Relaxed structures: B2PAs

Biaxial strain was applied to B2PAs in the (001) plane. Positive strain is tensile. Indices refer to the conventional cell of the ordered crystal (Pmc21). On the hexagonal axes of the simpler crystal in which P and As aren't told apart, (001) is of the type {0001}. The atoms and the rest of the lattice relaxed, so that the only stress is the imposed one.

B2PAs (Pmc21), relaxed in r2SCAN-L (VASP):
{"group": "Pmc2_1", "cell": {"a": 3.28, "b": 5.687, "c": 5.44}, "sites": [["As", "2a", 0, 0.3304, 0.6256], ["B", "2a", 0, 0.3226, 0.0087], ["B", "2b", 0.5, 0.156, 0.4903], ["P", "2b", 0.5, 0.163, 0.1254]]}

B2PAs (Pmc21), relaxed in rSCAN (VASP):
{"group": "Pmc2_1", "cell": {"a": 3.272, "b": 5.672, "c": 5.428}, "sites": [["As", "2a", 0, 0.3304, 0.6256], ["B", "2a", 0, 0.3227, 0.0087], ["B", "2b", 0.5, 0.1561, 0.4904], ["P", "2b", 0.5, 0.1631, 0.1254]]}

B2PAs (Pmc21), -1.2% biaxial strain in the (001) plane, relaxed in HSE06 (our DFT code):
{"group": "Pmc2_1", "cell": {"a": 3.228, "b": 5.596, "c": 5.424}, "sites": [["As", "2a", 0, 0.3304, 0.6264], ["B", "2a", 0, 0.3234, 0.0079], ["B", "2b", 0.5, 0.1566, 0.49], ["P", "2b", 0.5, 0.1633, 0.1257]]}

B2PAs (Pmc21), -1.2% biaxial strain in the (001) plane, relaxed in PBEsol (our DFT code):
{"group": "Pmc2_1", "cell": {"a": 3.225, "b": 5.59, "c": 5.422}, "sites": [["As", "2a", 0, 0.3305, 0.6266], ["B", "2a", 0, 0.3232, 0.008], ["B", "2b", 0.5, 0.1565, 0.4896], ["P", "2b", 0.5, 0.1633, 0.1258]]}

B2PAs (Pmc21), -1.2% biaxial strain in the (001) plane, relaxed in r2SCAN (our DFT code):
{"group": "Pmc2_1", "cell": {"a": 3.236, "b": 5.61, "c": 5.441}, "sites": [["As", "2a", 0, 0.3305, 0.6264], ["B", "2a", 0, 0.3233, 0.0079], ["B", "2b", 0.5, 0.1566, 0.49], ["P", "2b", 0.5, 0.1633, 0.1257]]}

B2PAs (Pmc21), -1.2% biaxial strain in the (001) plane, relaxed in r2SCAN-L (VASP):
{"group": "Pmc2_1", "cell": {"a": 3.24, "b": 5.619, "c": 5.448}, "sites": [["As", "2a", 0, 0.3304, 0.6264], ["B", "2a", 0, 0.3227, 0.0083], ["B", "2b", 0.5, 0.156, 0.4895], ["P", "2b", 0.5, 0.1631, 0.1258]]}

B2PAs (Pmc21), -1.2% biaxial strain in the (001) plane, relaxed in rSCAN (VASP):
{"group": "Pmc2_1", "cell": {"a": 3.232, "b": 5.604, "c": 5.435}, "sites": [["As", "2a", 0, 0.3304, 0.6264], ["B", "2a", 0, 0.3228, 0.0083], ["B", "2b", 0.5, 0.1561, 0.4896], ["P", "2b", 0.5, 0.1631, 0.1257]]}

B2PAs (Pmc21), +1.2% biaxial strain in the (001) plane, relaxed in HSE06 (our DFT code):
{"group": "Pmc2_1", "cell": {"a": 3.307, "b": 5.732, "c": 5.409}, "sites": [["As", "2a", 0, 0.3304, 0.6248], ["B", "2a", 0, 0.3232, 0.0087], ["B", "2b", 0.5, 0.1565, 0.4916], ["P", "2b", 0.5, 0.1632, 0.1249]]}

B2PAs (Pmc21), +1.2% biaxial strain in the (001) plane, relaxed in PBEsol (our DFT code):
{"group": "Pmc2_1", "cell": {"a": 3.303, "b": 5.726, "c": 5.404}, "sites": [["As", "2a", 0, 0.3305, 0.6249], ["B", "2a", 0, 0.323, 0.009], ["B", "2b", 0.5, 0.1563, 0.4912], ["P", "2b", 0.5, 0.1633, 0.1249]]}

B2PAs (Pmc21), +1.2% biaxial strain in the (001) plane, relaxed in r2SCAN (our DFT code):
{"group": "Pmc2_1", "cell": {"a": 3.315, "b": 5.746, "c": 5.428}, "sites": [["As", "2a", 0, 0.3305, 0.625], ["B", "2a", 0, 0.3231, 0.0086], ["B", "2b", 0.5, 0.1564, 0.4914], ["P", "2b", 0.5, 0.1632, 0.125]]}

B2PAs (Pmc21), +1.2% biaxial strain in the (001) plane, relaxed in r2SCAN-L (VASP):
{"group": "Pmc2_1", "cell": {"a": 3.319, "b": 5.755, "c": 5.433}, "sites": [["As", "2a", 0, 0.3304, 0.6249], ["B", "2a", 0, 0.3225, 0.009], ["B", "2b", 0.5, 0.1559, 0.491], ["P", "2b", 0.5, 0.163, 0.1251]]}

B2PAs (Pmc21), +1.2% biaxial strain in the (001) plane, relaxed in rSCAN (VASP):
{"group": "Pmc2_1", "cell": {"a": 3.311, "b": 5.74, "c": 5.422}, "sites": [["As", "2a", 0, 0.3304, 0.6249], ["B", "2a", 0, 0.3226, 0.0089], ["B", "2b", 0.5, 0.156, 0.4911], ["P", "2b", 0.5, 0.163, 0.1251]]}

B2PAs (Pmc21), +2.4% biaxial strain in the (001) plane, relaxed in HSE06 (our DFT code):
{"group": "Pmc2_1", "cell": {"a": 3.346, "b": 5.8, "c": 5.402}, "sites": [["As", "2a", 0, 0.3304, 0.6242], ["B", "2a", 0, 0.3231, 0.009], ["B", "2b", 0.5, 0.1564, 0.4922], ["P", "2b", 0.5, 0.1632, 0.1246]]}

B2PAs (Pmc21), +2.4% biaxial strain in the (001) plane, relaxed in PBEsol (our DFT code):
{"group": "Pmc2_1", "cell": {"a": 3.342, "b": 5.794, "c": 5.397}, "sites": [["As", "2a", 0, 0.3304, 0.6242], ["B", "2a", 0, 0.3228, 0.0093], ["B", "2b", 0.5, 0.1562, 0.4919], ["P", "2b", 0.5, 0.1632, 0.1245]]}

B2PAs (Pmc21), +2.4% biaxial strain in the (001) plane, relaxed in r2SCAN (our DFT code):
{"group": "Pmc2_1", "cell": {"a": 3.354, "b": 5.814, "c": 5.423}, "sites": [["As", "2a", 0, 0.3304, 0.6244], ["B", "2a", 0, 0.323, 0.0088], ["B", "2b", 0.5, 0.1563, 0.492], ["P", "2b", 0.5, 0.1631, 0.1248]]}

B2PAs (Pmc21), +2.4% biaxial strain in the (001) plane, relaxed in PBEsol+D3(BJ) (GPAW):
{"group": "Pmc2_1", "cell": {"a": 3.322, "b": 5.759, "c": 5.366}, "sites": [["As", "2a", 0, 0.3305, 0.6242], ["B", "2a", 0, 0.3227, 0.0096], ["B", "2b", 0.5, 0.156, 0.4917], ["P", "2b", 0.5, 0.1632, 0.1244]]}

B2PAs (Pmc21), +2.4% biaxial strain in the (001) plane, relaxed in r2SCAN-L (VASP):
{"group": "Pmc2_1", "cell": {"a": 3.358, "b": 5.823, "c": 5.426}, "sites": [["As", "2a", 0, 0.3303, 0.6243], ["B", "2a", 0, 0.3224, 0.0092], ["B", "2b", 0.5, 0.1558, 0.4916], ["P", "2b", 0.5, 0.1629, 0.1249]]}

B2PAs (Pmc21), +2.4% biaxial strain in the (001) plane, relaxed in rSCAN (VASP):
{"group": "Pmc2_1", "cell": {"a": 3.35, "b": 5.808, "c": 5.417}, "sites": [["As", "2a", 0, 0.3303, 0.6244], ["B", "2a", 0, 0.3225, 0.0091], ["B", "2b", 0.5, 0.1559, 0.4917], ["P", "2b", 0.5, 0.1629, 0.1248]]}

B2PAs (Pmc21), +2.4% biaxial strain in the (001) plane, other dimensions held, relaxed in HSE06 (our DFT code):
{"group": "Pmc2_1", "cell": {"a": 3.346, "b": 5.8, "c": 5.416}, "sites": [["As", "2a", 0, 0.3304, 0.6243], ["B", "2a", 0, 0.3231, 0.0089], ["B", "2b", 0.5, 0.1564, 0.4921], ["P", "2b", 0.5, 0.1632, 0.1247]]}

B2PAs (Pmc21), +2.4% biaxial strain in the (001) plane, other dimensions held, relaxed in PBEsol (our DFT code):
{"group": "Pmc2_1", "cell": {"a": 3.342, "b": 5.794, "c": 5.413}, "sites": [["As", "2a", 0, 0.3304, 0.6244], ["B", "2a", 0, 0.3228, 0.0092], ["B", "2b", 0.5, 0.1562, 0.4918], ["P", "2b", 0.5, 0.1632, 0.1246]]}

B2PAs (Pmc21), +2.4% biaxial strain in the (001) plane, other dimensions held, relaxed in r2SCAN (our DFT code):
{"group": "Pmc2_1", "cell": {"a": 3.354, "b": 5.814, "c": 5.434}, "sites": [["As", "2a", 0, 0.3304, 0.6245], ["B", "2a", 0, 0.323, 0.0087], ["B", "2b", 0.5, 0.1564, 0.4919], ["P", "2b", 0.5, 0.1631, 0.1249]]}

B2PAs (Pmc21), +2.4% biaxial strain in the (001) plane, other dimensions held, relaxed in r2SCAN-L (VASP):
{"group": "Pmc2_1", "cell": {"a": 3.358, "b": 5.823, "c": 5.44}, "sites": [["As", "2a", 0, 0.3303, 0.6244], ["B", "2a", 0, 0.3224, 0.0091], ["B", "2b", 0.5, 0.1558, 0.4915], ["P", "2b", 0.5, 0.1629, 0.1249]]}

B2PAs (Pmc21), +2.4% biaxial strain in the (001) plane, other dimensions held, relaxed in rSCAN (VASP):
{"group": "Pmc2_1", "cell": {"a": 3.35, "b": 5.808, "c": 5.428}, "sites": [["As", "2a", 0, 0.3303, 0.6244], ["B", "2a", 0, 0.3225, 0.0091], ["B", "2b", 0.5, 0.1559, 0.4916], ["P", "2b", 0.5, 0.1629, 0.1249]]}
